Relaxed structures: KCr3O8

One point defect at a time was put into KCr3O8: O vacancy (site 1 of 3); Cr vacancy (6-fold site); Cr vacancy (4-fold site). The perfect cell has 36 atoms. Its lattice was held, and the atoms relaxed.

KCr3O8 (P-1), spin-polarized, relaxed in HSE06:
{"group": "P-1", "cell": {"a": 5.15, "b": 5.15, "c": 7.763, "alpha": 86.94, "beta": 86.94, "gamma": 63.49}, "sites": [["Cr", "1b", 0, 0, 0.5], ["Cr", "2i", 0.3649, 0.365, 0.2959], ["K", "1a", 0, 0, 0], ["O", "2i", 0.2179, 0.2181, 0.4331], ["O", "2i", 0.2188, 0.719, 0.3232], ["O", "2i", 0.2811, 0.7812, 0.6767], ["O", "2i", 0.3138, 0.3138, 0.1046]]}

KCr3O8 (started in P-1), spin-polarized, relaxed in PBEsol (doubtful: it relaxed to a cell whose proportions differ from the given one's by over 8%):
{"group": "C2/m", "cell": {"a": 8.618, "b": 5.413, "c": 7.627, "beta": 94.13}, "sites": [["Cr", "2c", 0, 0, 0.5], ["Cr", "4i", 0.1321, 0.5, 0.2954], ["K", "2a", 0, 0, 0], ["O", "4i", 0.1849, 0.5, 0.0984], ["O", "4i", 0.2166, 0, 0.56], ["O", "8j", 0.0251, 0.2458, 0.3228]]}

KCr3O8 (P-1), spin-polarized, relaxed in r2SCAN:
{"group": "P-1", "cell": {"a": 5.068, "b": 5.068, "c": 7.65, "alpha": 85.71, "beta": 85.71, "gamma": 64.91}, "sites": [["Cr", "1b", 0, 0, 0.5], ["Cr", "2i", 0.3734, 0.3735, 0.2958], ["K", "1a", 0, 0, 0], ["O", "2i", 0.2241, 0.2244, 0.4456], ["O", "2i", 0.2298, 0.7334, 0.3193], ["O", "2i", 0.2668, 0.7702, 0.6806], ["O", "2i", 0.3173, 0.3172, 0.1024]]}

KCr3O8 (P-1), spin-polarized, relaxed in r2SCAN+rVV10:
{"group": "P-1", "cell": {"a": 4.998, "b": 4.998, "c": 7.537, "alpha": 84.87, "beta": 84.87, "gamma": 65.92}, "sites": [["Cr", "1b", 0, 0, 0.5], ["Cr", "2i", 0.3797, 0.3798, 0.2948], ["K", "1a", 0, 0, 0], ["O", "2i", 0.2294, 0.2298, 0.4527], ["O", "2i", 0.2387, 0.7421, 0.3157], ["O", "2i", 0.258, 0.7615, 0.6842], ["O", "2i", 0.32, 0.3201, 0.1008]]}

A neutral O vacancy (site 1 of 3) in KCr3O8 (P-1), 36-atom cell, spin-polarized, relaxed in HSE06:
35
Lattice="-8.7567 0 -0.2338 3.6836 -2.71 7.8489 -4.3783 8.1299 -0.1169" pbc="T T T"
O -7.222 2.72 0.613
O -2.921 -0.067 0.714
O -2.722 5.485 0.812
Cr -7.792 2.71 2.086
Cr -3.499 -0.008 2.177
Cr -3.372 5.444 2.248
O -8.688 1.319 2.276
O -4.387 1.366 2.342
O -8.732 4.039 2.281
O -8.807 6.787 2.294
O -4.297 4.093 2.365
O -4.319 6.805 2.405
O -6.594 2.721 3.179
O -2.301 0.004 3.29
O -2.24 5.443 3.409
Cr -9.111 5.424 3.694
Cr -0.528 0.001 3.789
Cr -4.724 2.71 3.758
O -7.195 5.4 4.145
O -2.819 2.719 4.271
O -5.041 1.449 5.114
O -5.062 4.113 5.087
O -4.991 -1.462 5.192
O -0.715 -1.319 5.168
O -0.707 1.321 5.167
O -0.691 4.01 5.242
Cr -6.021 5.438 5.252
Cr -1.649 2.681 5.38
Cr -5.812 -0.006 5.585
O -6.609 5.444 6.717
O -2.239 2.651 6.846
O 1.839 -0.009 6.961
K -5.04 2.806 7.598
K -0.762 0.024 7.705
K -0.634 5.3 7.722

A neutral O vacancy (site 1 of 3) in KCr3O8 (P-1), 36-atom cell, spin-polarized, relaxed in PBEsol (doubtful: it relaxed to a cell whose proportions differ from the given one's by over 8%):
35
Lattice="-8.6156 0 -0.1915 3.5901 -2.7065 7.6893 -4.3078 8.1196 -0.0957" pbc="T T T"
K -12.863 8.065 -0.287
O -7.129 2.714 0.568
O -2.84 -0.054 0.668
O -2.706 5.469 0.732
Cr -3.448 -0.009 2.147
Cr -7.694 2.712 2.069
Cr -3.348 5.428 2.197
O -8.574 1.291 2.289
O -4.358 1.387 2.326
O -8.646 4.063 2.274
O -4.283 4.054 2.338
O -8.695 6.743 2.278
O -4.278 6.821 2.388
O -6.476 2.748 3.181
O -2.245 0.002 3.304
O -2.192 5.409 3.375
Cr -8.979 5.42 3.647
Cr -0.511 -0.001 3.747
Cr -4.663 2.703 3.699
O -7.129 5.423 4.096
O -2.825 2.683 4.199
O -5.042 1.422 5.031
O -9.289 4.054 4.962
O -4.973 4.063 5.025
O -4.983 -1.417 5.087
O -0.638 -1.312 5.096
O -0.631 1.315 5.093
Cr -5.915 5.431 5.208
Cr -5.905 -0.009 5.343
Cr -1.612 2.679 5.313
O -6.499 5.451 6.7
O -2.195 2.639 6.806
O 1.838 -0.011 6.868
K -4.987 2.744 7.49
K -0.804 0.019 7.577

A neutral O vacancy (site 1 of 3) in KCr3O8 (P-1), 36-atom cell, spin-polarized, relaxed in r2SCAN:
35
Lattice="-8.5519 0 -0.1149 3.4957 -2.7196 7.6673 -4.2759 8.1587 -0.0575" pbc="T T T"
O -2.847 -0.049 0.729
O -7.087 2.736 0.664
O -2.73 5.485 0.781
Cr -7.707 2.72 2.137
Cr -3.489 -0.005 2.186
Cr -3.402 5.455 2.227
O -4.401 1.379 2.336
O -8.658 4.066 2.321
O -8.706 6.796 2.325
O -0.055 1.31 2.424
O -4.337 4.09 2.355
O -4.348 6.836 2.379
O -6.54 2.732 3.291
O -2.332 0.005 3.374
O -2.28 5.457 3.426
Cr -0.542 0 3.744
Cr -8.952 5.45 3.727
Cr -4.671 2.713 3.75
O -7.044 5.44 4.105
O -2.771 2.708 4.172
O -0.639 -1.327 5.121
O -0.624 1.333 5.114
O -4.963 1.435 5.111
O -9.214 4.057 5.066
O -4.932 4.1 5.1
O -4.908 -1.435 5.157
Cr -1.603 2.693 5.317
Cr -5.879 5.459 5.253
Cr -5.791 -0.009 5.506
O -6.503 5.479 6.723
O -2.221 2.654 6.789
O 1.858 -0.021 6.941
K -5.026 2.758 7.545
K -9.297 5.377 7.485
K -0.818 0.025 7.583

A neutral O vacancy (site 1 of 3) in KCr3O8 (P-1), 36-atom cell, spin-polarized, relaxed in r2SCAN+rVV10:
35
Lattice="-8.3867 0 -0.0349 3.3587 -2.7193 7.5081 -4.1933 8.1579 -0.0174" pbc="T T T"
O -2.804 -0.042 0.738
O -6.974 2.737 0.699
O -2.721 5.472 0.765
Cr -3.48 -0.003 2.178
Cr -7.629 2.719 2.156
Cr -3.412 5.449 2.201
O -0.144 1.31 2.346
O -4.401 1.377 2.314
O -8.577 4.068 2.328
O -4.351 4.086 2.328
O -8.619 6.797 2.334
O -4.353 6.833 2.344
O -6.497 2.724 3.344
O -2.356 0.006 3.397
O -2.313 5.452 3.422
Cr -0.55 0 3.691
Cr -4.618 2.71 3.732
Cr -8.814 5.451 3.738
O -2.71 2.707 4.081
O -6.901 5.447 4.054
O -4.823 -1.429 5.124
O -0.593 -1.33 5.065
O -0.581 1.336 5.058
O -4.864 1.43 5.095
O -9.015 4.06 5.084
O -4.822 4.096 5.089
Cr -1.565 2.693 5.249
Cr -5.761 5.461 5.228
Cr -5.701 -0.007 5.492
O -2.21 2.656 6.709
O -6.412 5.487 6.685
O -6.574 -0.018 6.833
K -9.194 5.381 7.44
K -0.865 0.022 7.461
K -4.993 2.754 7.469

A neutral Cr vacancy (6-fold site) in KCr3O8 (P-1), 36-atom cell, spin-polarized, relaxed in HSE06:
{"group": "P-1", "cell": {"a": 8.76, "b": 9.084, "c": 9.235, "alpha": 62.24, "beta": 61.69, "gamma": 64.63}, "sites": [["Cr", "2i", 0.0967, 0.7139, 0.7836], ["Cr", "2i", 0.1612, 0.5048, 0.1692], ["Cr", "2i", 0.1975, 0.2936, 0.5657], ["Cr", "2i", 0.4583, 0.7105, 0.0761], ["K", "1a", 0, 0, 0], ["K", "2i", 0.3618, 0.9999, 0.3347], ["O", "2i", 0.0034, 0.673, 0.2721], ["O", "2i", 0.0226, 0.553, 0.8158], ["O", "2i", 0.0535, 0.1095, 0.2375], ["O", "2i", 0.1536, 0.6729, 0.9521], ["O", "2i", 0.1603, 0.3361, 0.3839], ["O", "2i", 0.2656, 0.732, 0.6141], ["O", "2i", 0.3038, 0.0962, 0.6237], ["O", "2i", 0.3078, 0.4098, 0.5277], ["O", "2i", 0.3302, 0.3398, 0.061], ["O", "2i", 0.3506, 0.5602, 0.1482], ["O", "2i", 0.3556, 0.8915, 0.9741], ["O", "2i", 0.4642, 0.7265, 0.2344]]}

A neutral Cr vacancy (6-fold site) in KCr3O8 (P-1), 36-atom cell, spin-polarized, relaxed in PBEsol (doubtful: it relaxed to a cell whose proportions differ from the given one's by over 8%):
{"group": "P-1", "cell": {"a": 8.618, "b": 8.907, "c": 9.192, "alpha": 62.21, "beta": 62.05, "gamma": 65.03}, "sites": [["Cr", "2i", 0.1107, 0.715, 0.7748], ["Cr", "2i", 0.1613, 0.5041, 0.1705], ["Cr", "2i", 0.1962, 0.2912, 0.5671], ["Cr", "2i", 0.4629, 0.7126, 0.0827], ["K", "1a", 0, 0, 0], ["K", "2i", 0.359, 0.0008, 0.3354], ["O", "2i", 0.0089, 0.6759, 0.271], ["O", "2i", 0.0302, 0.5527, 0.8103], ["O", "2i", 0.0348, 0.0987, 0.2621], ["O", "2i", 0.1514, 0.6728, 0.9564], ["O", "2i", 0.158, 0.3313, 0.3842], ["O", "2i", 0.295, 0.7205, 0.6135], ["O", "2i", 0.3047, 0.4178, 0.526], ["O", "2i", 0.3079, 0.0887, 0.6286], ["O", "2i", 0.3274, 0.3389, 0.0641], ["O", "2i", 0.3534, 0.9025, 0.9873], ["O", "2i", 0.3536, 0.5594, 0.1518], ["O", "2i", 0.4833, 0.7182, 0.2426]]}

A neutral Cr vacancy (6-fold site) in KCr3O8 (P-1), 36-atom cell, spin-polarized, relaxed in r2SCAN:
{"group": "P-1", "cell": {"a": 8.553, "b": 8.855, "c": 9.211, "alpha": 62.57, "beta": 62.34, "gamma": 66.02}, "sites": [["Cr", "2i", 0.1184, 0.7109, 0.7763], ["Cr", "2i", 0.1622, 0.5028, 0.1709], ["Cr", "2i", 0.1917, 0.2939, 0.5671], ["Cr", "2i", 0.4691, 0.7091, 0.0839], ["K", "1a", 0, 0, 0], ["K", "2i", 0.3547, 0.001, 0.3346], ["O", "2i", 0.0131, 0.6767, 0.2705], ["O", "2i", 0.0243, 0.1038, 0.2626], ["O", "2i", 0.035, 0.5457, 0.815], ["O", "2i", 0.1543, 0.3283, 0.3861], ["O", "2i", 0.1623, 0.6757, 0.9528], ["O", "2i", 0.2972, 0.4259, 0.5237], ["O", "2i", 0.3014, 0.7153, 0.6151], ["O", "2i", 0.3056, 0.0947, 0.629], ["O", "2i", 0.3219, 0.3315, 0.0662], ["O", "2i", 0.3562, 0.8973, 0.9947], ["O", "2i", 0.3622, 0.5502, 0.1531], ["O", "2i", 0.4906, 0.713, 0.2433]]}

A neutral Cr vacancy (6-fold site) in KCr3O8 (P-1), 36-atom cell, spin-polarized, relaxed in r2SCAN+rVV10:
{"group": "P-1", "cell": {"a": 8.387, "b": 8.663, "c": 9.173, "alpha": 62.74, "beta": 62.8, "gamma": 66.96}, "sites": [["Cr", "2i", 0.1316, 0.7098, 0.7729], ["Cr", "2i", 0.163, 0.501, 0.1726], ["Cr", "2i", 0.1894, 0.2949, 0.5678], ["Cr", "2i", 0.4766, 0.7089, 0.0877], ["K", "1a", 0, 0, 0], ["K", "2i", 0.346, 0.998, 0.3353], ["O", "2i", 0.0049, 0.0997, 0.2767], ["O", "2i", 0.0182, 0.6789, 0.2699], ["O", "2i", 0.0414, 0.5425, 0.8146], ["O", "2i", 0.1512, 0.3228, 0.3883], ["O", "2i", 0.1691, 0.6776, 0.9527], ["O", "2i", 0.29, 0.4381, 0.5202], ["O", "2i", 0.3091, 0.0963, 0.6321], ["O", "2i", 0.3172, 0.3248, 0.0701], ["O", "2i", 0.3213, 0.7065, 0.6174], ["O", "2i", 0.357, 0.9008, 0.0089], ["O", "2i", 0.3692, 0.5444, 0.1564], ["O", "2i", 0.4907, 0.295, 0.7541]]}

A neutral Cr vacancy (4-fold site) in KCr3O8 (P-1), 36-atom cell, spin-polarized, relaxed in HSE06:
35
Lattice="-8.7567 0 -0.2338 3.6836 -2.71 7.8489 -4.3783 8.1299 -0.1169" pbc="T T T"
K -8.844 5.506 -0.169
K -4.387 2.776 -0.063
O -2.879 0.069 0.745
O -7.108 2.549 0.666
O -2.827 5.434 0.739
Cr -7.678 2.685 2.133
Cr -3.426 0.039 2.226
O -8.555 4.046 2.218
Cr -3.351 5.435 2.239
O -8.73 6.822 2.3
O -8.628 1.384 2.441
O -4.347 1.445 2.441
O -4.298 4.135 2.443
O -4.209 6.825 2.502
O -2.219 0.006 3.27
O -6.455 2.735 3.255
O -2.102 5.37 3.292
Cr -9.097 5.527 3.743
Cr -4.737 2.525 3.924
Cr -0.321 -0.007 4.003
O -7.17 5.336 4.096
O -2.875 2.76 4.205
O -7.347 0.064 4.524
O -4.941 1.461 4.995
O -4.908 -1.55 5.074
O -5.025 4.014 5.07
O -0.691 3.978 5.19
O -0.803 -1.409 5.29
O -0.933 1.314 5.333
Cr -6.046 5.333 5.252
Cr -1.739 2.742 5.397
O 1.482 0.095 6.034
O -6.701 5.237 6.681
O -2.408 2.863 6.822
K -5.07 -2.695 7.606

A neutral Cr vacancy (4-fold site) in KCr3O8 (P-1), 36-atom cell, spin-polarized, relaxed in PBEsol (doubtful):
35
Lattice="-8.6156 0 -0.1915 3.5901 -2.7065 7.6893 -4.3078 8.1196 -0.0957" pbc="T T T"
K -4.333 2.777 -0.095
K -8.598 5.413 -0.132
K -4.301 8.014 -0.038
O -7.048 2.747 0.641
O -2.88 0.023 0.681
O -2.755 5.337 0.731
Cr -7.647 2.718 2.128
Cr -3.418 0.013 2.188
Cr -3.336 5.387 2.23
O -8.54 1.314 2.32
O -8.589 4.062 2.334
O -8.661 6.728 2.324
O -4.365 1.411 2.424
O -4.226 6.792 2.43
O -4.28 4.049 2.466
O -2.199 0.008 3.261
O -6.444 2.692 3.277
O -2.116 5.423 3.355
Cr -8.986 5.595 3.765
Cr -0.319 -0.004 3.867
Cr -4.695 2.529 3.87
O -7.114 5.378 4.02
O -2.818 2.747 4.142
O -7.234 0.006 4.309
O -9.281 4.085 4.914
O -4.832 -1.502 5.03
O -4.832 1.489 5.031
O -4.992 4.027 5.037
O -0.759 1.335 5.145
O -0.76 -1.331 5.157
Cr -5.969 5.38 5.204
Cr -1.649 2.746 5.3
O 1.604 0.026 5.766
O -6.635 5.368 6.659
O -2.272 2.774 6.777

A neutral Cr vacancy (4-fold site) in KCr3O8 (P-1), 36-atom cell, spin-polarized, relaxed in r2SCAN:
35
Lattice="-8.5519 0 -0.1149 3.4957 -2.7196 7.6673 -4.2759 8.1587 -0.0575" pbc="T T T"
K -8.547 5.4 -0.084
K -4.32 2.767 -0.037
K -4.284 8.141 -0.032
O -2.859 0.041 0.747
O -7.021 2.725 0.739
O -2.769 5.378 0.776
Cr -3.459 0.012 2.228
Cr -7.644 2.72 2.212
Cr -3.374 5.423 2.259
O -8.669 6.777 2.345
O -8.562 1.336 2.386
O -4.408 1.391 2.429
O -8.583 4.056 2.382
O -4.264 6.824 2.438
O -4.327 4.104 2.469
O -2.281 0.001 3.338
O -6.471 2.711 3.389
O -2.179 5.431 3.413
Cr -8.947 5.61 3.839
Cr -0.373 -0.005 3.877
Cr -4.684 2.545 3.926
O -2.776 2.78 4.126
O -7.039 5.386 4.052
O -7.135 0.009 4.357
O -4.78 -1.472 5.057
O -4.773 1.459 5.078
O -9.201 4.095 5.06
O -4.943 4.051 5.144
O -0.753 -1.372 5.215
O -0.764 1.365 5.21
Cr -1.648 2.768 5.327
Cr -5.93 5.394 5.271
O -6.949 0.031 5.624
O -6.634 5.37 6.701
O -2.326 2.809 6.772

A neutral Cr vacancy (4-fold site) in KCr3O8 (P-1), 36-atom cell, spin-polarized, relaxed in r2SCAN+rVV10:
35
Lattice="-8.3867 0 -0.0349 3.3587 -2.7193 7.5081 -4.1933 8.1579 -0.0174" pbc="T T T"
K -0.023 0.015 0.012
K -4.242 2.763 0.009
K -8.394 5.375 -0.012
O -2.823 0.043 0.747
O -6.927 2.733 0.777
O -2.749 5.368 0.774
Cr -3.458 0.009 2.213
Cr -7.572 2.722 2.241
Cr -3.384 5.422 2.242
O -0.102 1.336 2.432
O -4.411 1.389 2.399
O -8.514 4.056 2.404
O -4.338 4.103 2.446
O -8.587 6.772 2.352
O -4.272 6.827 2.403
O -2.314 -0.001 3.358
O -6.427 2.705 3.445
O -2.221 5.439 3.429
Cr -0.399 -0.006 3.817
Cr -4.623 2.536 3.908
Cr -8.807 5.618 3.862
O -2.714 2.776 4.035
O -6.896 5.387 4.009
O -6.977 0.012 4.316
O -4.672 -1.453 5.036
O -4.663 1.444 5.058
O -4.829 4.042 5.13
O -9.009 4.105 5.089
O -0.715 -1.376 5.166
O -0.727 1.37 5.158
Cr -1.615 2.771 5.263
Cr -5.812 5.388 5.25
O -6.77 0.034 5.58
O -2.32 2.811 6.695
O -6.537 5.363 6.67
